SnPb3S3Se (Cm)

SnPb3S3Se was derived from Pb4S3Se (C2/m; itself made from PbS by substitution) by replacing 25% of the Pb by Sn in an ordered pattern.

The geometry is from PBEsol (our DFT code, 420 eV cutoff) under symmetry constraints. Single-point runs followed with the hybrid HSE06 (VASP). Values from the machine-learned potential PET-OMat-S follow a separate relaxation.

Computing times, on virtual CPUs of a shared AMD EPYC server
Method | k-points | One run
PBEsol (our DFT code) | 6×6×4 | 58 s on 1 CPU
r2SCAN (our DFT code) | 6×6×4 | 54 s on 1 CPU
HSE06 (VASP) | 4×4×2 | not given
PET-OMat-S | n/a | under 1 s on 1 CPU
One run is the wall time to compute the 8-atom cell from scratch, at fixed geometry with those k-points, plus any analysis of its bands, orbitals and charges, which differs between methods.

Spin-orbit coupling is left out of the properties listed below, though the crystal holds Pb. The formation energy's elemental references include the S8 molecule.

{"space_group": "Cm (No. 8)", "abc_angstrom": [13.857, 4.178, 7.237], "angles": [90, 100.04, 90], "sites": [["S", "2a", 0.2525, 0, 0.7458], ["S", "2a", 0.7425, 0, 0.2563], ["S", "2a", 0.5034, 0, 0.4968], ["Se", "2a", 0.0004, 0, 0.0074], ["Sn", "2a", 0.1262, 0, 0.3799], ["Pb", "2a", 0.877, 0, 0.6172], ["Pb", "2a", 0.6293, 0, 0.8677], ["Pb", "2a", 0.3686, 0, 0.1288]]}

Property | Method and value
Band gap (eV) | HSE06 gives 0.34
Formation energy (eV/atom) | PBEsol gives −0.528, PET-OMat-S gives −0.517
Volume per atom (Å³) | PBEsol gives 25.78, PET-OMat-S gives 27.29
Bulk modulus (GPa) | PBEsol gives 58

AM05 in the program VASP disagrees on the band gap, giving 0.05 eV. The hybrid HSE06 in our DFT code has no result, as its relaxation didn't settle in 14 steps.

The polar vibrations of monochalcogenides of Ge, Sn or Pb are sensitive to the pseudopotential, the basis and, with a narrow gap or none, the k-mesh. Under one functional, two programs can differ on them by tens of cm⁻¹, and even on whether the cell is stable, so a difference between methods needn't come from the functional. At 0 K, PBEsol finds no imaginary vibration at the zone centre, though r2SCAN in our DFT code finds it unstable, with imaginary vibration at the zone centre (down to 34i cm⁻¹).